Relaxed structures: CoIn2TiO6

Biaxial strain was applied to CoIn2TiO6 in the (0001) plane. Positive strain is tensile. The atoms and the rest of the lattice relaxed, so that the only stress is the imposed one.

CoIn2TiO6 (R3), spin-polarized, relaxed in PBEsol (VASP):
{"group": "R3", "cell": {"a": 5.286, "c": 14.012}, "sites": [["Co", "3a", 0, 0, 0.9965], ["In", "3a", 0, 0, 0.2809], ["In", "3a", 0, 0, 0.7767], ["O", "9b", 0.0456, 0.3387, 0.5583], ["O", "9b", 0.0562, 0.6955, 0.062], ["Ti", "3a", 0, 0, 0.4948]]}

CoIn2TiO6 (R3), +0.75% biaxial strain in the (0001) plane, spin-polarized, relaxed in PBEsol (VASP):
{"group": "R3", "cell": {"a": 5.325, "c": 13.901}, "sites": [["Co", "3a", 0, 0, 0.9974], ["In", "3a", 0, 0, 0.2801], ["In", "3a", 0, 0, 0.7763], ["O", "9b", 0.0452, 0.3381, 0.5583], ["O", "9b", 0.0558, 0.6942, 0.0619], ["Ti", "3a", 0, 0, 0.4952]]}

CoIn2TiO6 (R3), +1.5% biaxial strain in the (0001) plane, spin-polarized, relaxed in PBEsol (VASP):
{"group": "R3", "cell": {"a": 5.365, "c": 13.793}, "sites": [["Co", "3a", 0, 0, 0.9983], ["In", "3a", 0, 0, 0.2793], ["In", "3a", 0, 0, 0.7759], ["O", "9b", 0.0447, 0.3375, 0.5584], ["O", "9b", 0.0555, 0.6931, 0.0618], ["Ti", "3a", 0, 0, 0.4957]]}

CoIn2TiO6 (R3), +2.25% biaxial strain in the (0001) plane, spin-polarized, relaxed in PBEsol (VASP):
{"group": "R3", "cell": {"a": 5.405, "c": 13.69}, "sites": [["Co", "3a", 0, 0, 0.0009], ["In", "3a", 0, 0, 0.2244], ["In", "3a", 0, 0, 0.7214], ["O", "9b", 0.0035, 0.3775, 0.775], ["O", "9b", 0.0254, 0.7219, 0.6049], ["Ti", "3a", 0, 0, 0.5039]]}

CoIn2TiO6 (R3), +2.25% biaxial strain in the (0001) plane, other dimensions held, spin-polarized, relaxed in PBEsol (VASP):
{"group": "R3", "cell": {"a": 5.405, "c": 14.011}, "sites": [["Co", "3a", 0, 0, 0.9994], ["In", "3a", 0, 0, 0.222], ["In", "3a", 0, 0, 0.7191], ["O", "9b", 0.0016, 0.3745, 0.7765], ["O", "9b", 0.0237, 0.7209, 0.6054], ["Ti", "3a", 0, 0, 0.5042]]}
